Relaxed structures: Pt2GeSi

Films of Pt2GeSi with (010) faces were cut to different thicknesses. Each has the bulk's composition, and bare surfaces. Indices refer to the conventional cell of the ordered crystal (P21/m). The in-plane lattice was held at the bulk's, and all atoms relaxed.

Pt2GeSi (P21/m), relaxed in PBE (VASP):
{"group": "P2_1/m", "cell": {"a": 5.733, "b": 3.686, "c": 6.114, "beta": 90.34}, "sites": [["Ge", "2e", 0.1843, 0.75, 0.5873], ["Pt", "2e", 0, 0.75, 0.1817], ["Pt", "2e", 0.4932, 0.75, 0.2906], ["Si", "2e", 0.3154, 0.25, 0.0824]]}

The (010) surface of Pt2GeSi (P21/m), 3.7 Å film, relaxed in PBE (VASP):
8
Lattice="6.1142 0 0 -0.0345 5.7331 0 0 0 14.8429" pbc="T T F"
Ge 3.031 4.299 5.923
Si -0.009 1.433 6.199
Pt 1.534 0.001 7.417
Pt 1.516 2.868 7.426
Pt 4.564 2.865 7.417
Pt 4.546 5.732 7.426
Si -0.026 4.3 8.644
Ge 3.049 1.434 8.92

The (010) surface of Pt2GeSi (P21/m), 5.5 Å film, relaxed in PBE (VASP):
12
Lattice="6.1142 0 0 -0.0345 5.7331 0 0 0 16.6857" pbc="T T F"
Ge 2.603 4.678 6.394
Si 0.37 1.799 6.657
Pt 4.349 2.846 6.712
Pt 4.916 5.679 6.681
Pt 1.231 0.02 8.343
Ge 3.525 1.098 8.343
Pt 1.749 2.91 8.343
Si 5.615 4.024 8.343
Si 0.37 1.799 10.029
Pt 4.349 2.846 9.974
Pt 4.916 5.679 10.005
Ge 2.603 4.678 10.292

The (010) surface of Pt2GeSi (P21/m), 7.4 Å film, relaxed in PBE (VASP):
16
Lattice="6.1142 0 0 -0.0345 5.7331 0 0 0 18.5286" pbc="T T F"
Ge 2.519 4.7 6.281
Si 0.249 1.762 6.663
Pt 4.826 5.619 6.728
Pt 4.257 2.835 6.778
Pt 1.692 2.879 8.218
Pt 1.146 0.013 8.295
Ge 3.507 1.081 8.399
Si 5.56 3.969 8.399
Si 0.52 1.764 10.129
Ge 2.573 4.652 10.13
Pt 4.934 5.72 10.234
Pt 4.387 2.854 10.31
Pt 1.253 0.114 11.8
Pt 1.823 2.898 11.75
Si 5.831 3.971 11.866
Ge 3.561 1.033 12.248
